Relaxed structures: ErPtBi

Biaxial strain was applied to ErPtBi in the (001) plane. Positive strain is tensile. The atoms and the rest of the lattice relaxed, so that the only stress is the imposed one.

ErPtBi (F-43m), -2% biaxial strain in the (001) plane, spin-polarized, relaxed in PBEsol (our DFT code):
{"group": "I-4m2", "cell": {"a": 4.611, "c": 6.779}, "sites": [["Bi", "2b", 0, 0, 0.5], ["Er", "2a", 0, 0, 0], ["Pt", "2d", 0, 0.5, 0.75]]}

ErPtBi (F-43m), -2% biaxial strain in the (001) plane, spin-polarized, relaxed in r2SCAN (VASP):
{"group": "I-4m2", "cell": {"a": 4.629, "c": 6.802}, "sites": [["Bi", "2b", 0, 0, 0.5], ["Er", "2a", 0, 0, 0], ["Pt", "2d", 0, 0.5, 0.75]]}

ErPtBi (F-43m), -1% biaxial strain in the (001) plane, spin-polarized, relaxed in PBEsol (our DFT code):
{"group": "I-4m2", "cell": {"a": 4.658, "c": 6.715}, "sites": [["Bi", "2b", 0, 0, 0.5], ["Er", "2a", 0, 0, 0], ["Pt", "2d", 0, 0.5, 0.75]]}

ErPtBi (F-43m), -1% biaxial strain in the (001) plane, spin-polarized, relaxed in r2SCAN (VASP):
{"group": "I-4m2", "cell": {"a": 4.676, "c": 6.739}, "sites": [["Bi", "2b", 0, 0, 0.5], ["Er", "2a", 0, 0, 0], ["Pt", "2d", 0, 0.5, 0.75]]}

ErPtBi (F-43m), +1% biaxial strain in the (001) plane, spin-polarized, relaxed in PBEsol (our DFT code):
{"group": "I-4m2", "cell": {"a": 4.752, "c": 6.597}, "sites": [["Bi", "2b", 0, 0, 0.5], ["Er", "2a", 0, 0, 0], ["Pt", "2d", 0, 0.5, 0.75]]}

ErPtBi (F-43m), +1% biaxial strain in the (001) plane, spin-polarized, relaxed in r2SCAN (VASP):
{"group": "I-4m2", "cell": {"a": 4.77, "c": 6.625}, "sites": [["Bi", "2b", 0, 0, 0.5], ["Er", "2a", 0, 0, 0], ["Pt", "2d", 0, 0.5, 0.75]]}

ErPtBi (F-43m), +2% biaxial strain in the (001) plane, spin-polarized, relaxed in PBEsol (our DFT code):
{"group": "I-4m2", "cell": {"a": 4.799, "c": 6.545}, "sites": [["Bi", "2b", 0, 0, 0.5], ["Er", "2a", 0, 0, 0], ["Pt", "2d", 0, 0.5, 0.75]]}

ErPtBi (F-43m), +2% biaxial strain in the (001) plane, spin-polarized, relaxed in r2SCAN (VASP):
{"group": "I-4m2", "cell": {"a": 4.817, "c": 6.571}, "sites": [["Bi", "2b", 0, 0, 0.5], ["Er", "2a", 0, 0, 0], ["Pt", "2d", 0, 0.5, 0.75]]}

ErPtBi (F-43m), +2% biaxial strain in the (001) plane, other dimensions held, spin-polarized, relaxed in PBEsol (our DFT code):
{"group": "I-4m2", "cell": {"a": 4.799, "c": 6.654}, "sites": [["Bi", "2b", 0, 0, 0.5], ["Er", "2a", 0, 0, 0], ["Pt", "2d", 0, 0.5, 0.75]]}

ErPtBi (F-43m), +2% biaxial strain in the (001) plane, other dimensions held, spin-polarized, relaxed in r2SCAN (VASP):
{"group": "I-4m2", "cell": {"a": 4.817, "c": 6.679}, "sites": [["Bi", "2b", 0, 0, 0.5], ["Er", "2a", 0, 0, 0], ["Pt", "2d", 0, 0.5, 0.75]]}
